Crystal record: Sc3AgAl3Ge2 (P-62m)

Sc3AgAl3Ge2 was modelled from Sc3ZnAl3Ge2 (P-62m) by replacing Zn by Ag.

Method
We optimised the atoms and lattice with plane-wave r2SCAN in our DFT code, keeping the symmetry. For comparison we relaxed it with PBEsol (our DFT code).

Computing times, on virtual CPUs of a shared AMD EPYC server
Method | k-points | One run
r2SCAN (our DFT code) | 5×5×8 | 38 s on 1 CPU
PBEsol (our DFT code) | 5×5×8 | 26 s on 1 CPU
TASK (VASP) | 5×5×8 | not given
LAK (VASP) | 5×5×8 | not given
HSE06 (our DFT code) | 5×5×8 | 2.8 min on 4 CPUs
One run is the wall time to compute the 9-atom cell from scratch, at fixed geometry with those k-points, plus any analysis of its bands, orbitals and charges, which differs between methods.

The resistivity is only the part that phonons cause in a perfect, ordered crystal, by the Boltzmann equation with harmonic phonons and no thermal expansion. In tests, half of 74 compounds measured 1.1 to 2 times r2SCAN's value, or 1.2 to 2.1 times PBEsol's, in part from their defects. A quarter measured more, carbides often several times as much, and a few about a third less than was computed. The mean over directions is the inverse of the mean conductivity, and is near a polycrystal's value.

Structure
The crystal is hexagonal (P-62m). Its primitive cell in extended XYZ format, in Å:
9
Lattice="6.7575 0 0 -3.3787 5.8521 0 0 0 4.0858" pbc="T T T"
Al -0.827 1.432 2.043
Al 1.654 0 2.043
Al 2.552 4.42 2.043
Sc -1.968 3.409 0
Sc 3.936 0 0
Sc 1.411 2.443 0
Ag 0 0 0
Ge 3.379 1.951 2.043
Ge 0 3.901 2.043

Properties
Formation energy (eV/atom): r2SCAN gives −0.617, PBEsol gives −0.617
Volume per atom (Å³): r2SCAN gives 17.95, PBEsol gives 17.63
Resistivity from phonons at 300 K (mean over directions), in μΩ cm: r2SCAN gives 54.9, PBEsol gives 57.9
Bulk modulus (GPa): PBEsol gives 98

It has no band gap in r2SCAN. It has none in HSE06 either.

Stability
At 0 K, r2SCAN finds no imaginary vibration in a supercell of 108 atoms, though the machine-learned potential PET-OMAD-S finds a vibration that is very soft or unstable.